MnFeAu8Zn6 (I4/mmm)

This crystal was built from MnAu4Zn3 (P4/mmm) by replacing 50% of the Mn by Fe in an ordered pattern.

Structure relaxed by r2SCAN in the program VASP. Relaxed separately: PBEsol (VASP) and the machine-learned potential MACE-MPA-0.

Computing times, on virtual CPUs of a shared Intel Xeon server
Method | k-points | One run
r2SCAN (VASP) | 7×7×7 | not given
PBEsol (VASP) | 7×7×7 | not given
r2SCAN-L (VASP) | 7×7×7 | not given
MACE-MPA-0 | n/a | under 1 s on 1 CPU
PBEsol+DMFT (w2dynamics) | 8×8×8 | 12 min on 16 CPUs
One run is the wall time to compute the 16-atom cell from scratch, at fixed geometry with those k-points, plus any analysis of its bands, orbitals and charges, which differs between methods. DMFT's k-points and times are for primitive cells, which can have fewer atoms, and one run covers its bands and all the iterations of its loop.

r2SCAN tends to overstate a metal's moments. The formation energy's elemental references include antiferromagnetic fcc Mn. The density of states is a broadened average over interpolated bands, and can be 20% or more from the value at the Fermi level itself. Bulk MnFeAu8Zn6 was computed with parallel spins. At its relaxed geometry under PBEsol, one antiparallel start ends about 85 meV per magnetic atom higher, and no other order was tried.

The crystal is tetragonal (I4/mmm). Its primitive cell in extended XYZ format, in Å:
16
Lattice="-3.0834 3.0834 0 -3.0834 -3.0834 0 3.0834 0 13.2409" pbc="T T T"
Fe 0 0 0
Mn -3.083 0 0
Zn 0 0 6.615
Zn -3.083 0 6.626
Zn 0 0 3.298
Zn -3.083 0 3.321
Zn 0 0 9.92
Zn -3.083 0 9.942
Au -1.542 -1.542 1.674
Au -1.542 1.542 1.674
Au -1.542 -1.542 11.567
Au -1.542 1.542 11.567
Au -1.542 -1.542 4.967
Au -1.542 1.542 4.967
Au -1.542 -1.542 8.274
Au -1.542 1.542 8.274

At 0 K, MACE-MPA-0 finds a vibration that is very soft or unstable.

Property | r2SCAN | PBEsol | MACE-MPA-0
Formation energy (eV/atom) | −0.193 | −0.133 | −0.137
Spin moment per atom (μB) | 0.47 | 0.41 | n/a
Volume per atom (Å³) | 15.74 | 15.24 | 16.14
Bulk modulus (GPa) | n/a | n/a | 116
Density of states within 0.4 eV of E_F (states/eV per atom) | 0.30 | 0.43 | n/a

It has no band gap in r2SCAN. Dynamical mean-field theory (PBEsol+DMFT in w2dynamics; U = 6.6 eV and J = 0.82 eV on Fe d; U = 6 eV and J = 0.76 eV on Mn d) describes the paramagnet at 600 K. Such results depend on U and J. The paramagnet is a metal whose carriers scatter strongly off the large moments of Fe and Mn, so no mass enhancement is given. It has unscreened d moments of up to 3.9 μB.